CeMnFeGe2 (I-4m2)

This crystal was derived from CeFe2Ge2 (I4/mmm) by replacing 50% of the Fe by Mn in an ordered pattern.

VASP relaxed the cell in PBEsol, with PBE PAW potentials (Mn_pv, Fe, Ge_d, Ce), a 500 eV cutoff, Gaussian smearing of 0.1 eV. That geometry also served for r2SCAN+SOC (VASP). A copy was also relaxed with the machine-learned potential MACE-MPA-0.

Computing times, on virtual CPUs of a shared Intel Xeon server
Method | k-points | One run
PBEsol (VASP) | 9×9×9 | 98 s on 8 CPUs
r2SCAN+SOC (VASP) | 9×9×9 | 50 min on 16 CPUs
r2SCAN (VASP) | 9×9×9 | 4.3 min on 16 CPUs
MACE-MPA-0 | n/a | under 1 s on 1 CPU
One run is the wall time to compute the 5-atom cell from scratch, at fixed geometry with those k-points, plus any analysis of its bands, orbitals and charges, which differs between methods.

The formation energy's elemental references include antiferromagnetic fcc Mn. The spins were started parallel, and another order may lie lower.

data_CeMnFeGe2
_symmetry_space_group_name_H-M 'I-4m2'
_symmetry_Int_Tables_number 119
_cell_length_a 3.958
_cell_length_b 3.958
_cell_length_c 10.395
_cell_angle_alpha 90
_cell_angle_beta 90
_cell_angle_gamma 90
loop_
_atom_site_label
_atom_site_fract_x
_atom_site_fract_y
_atom_site_fract_z
Mn1 0 0.5 0.25
Fe1 0.5 0 0.25
Ge1 0 0 0.3753
Ce1 0 0 0

Property | PBEsol | r2SCAN+SOC | MACE-MPA-0
Formation energy (eV/atom) | −0.468 | n/a | −0.468
Spin moment per atom (μB) | 0.59 | 1.05 | n/a
Volume per atom (Å³) | 16.29 | n/a | 17.13
Bulk modulus (GPa) | n/a | n/a | 92

It has no band gap in PBEsol, and the states at the Fermi level are mainly Ce f. In GPAW, PBEsol gives a spin moment per atom of 0.53 μB. The hybrid HSE06 in the program VASP has no result, as it failed a test of convergence.

At 0 K, MACE-MPA-0 finds no imaginary vibration in a supercell of 40 atoms.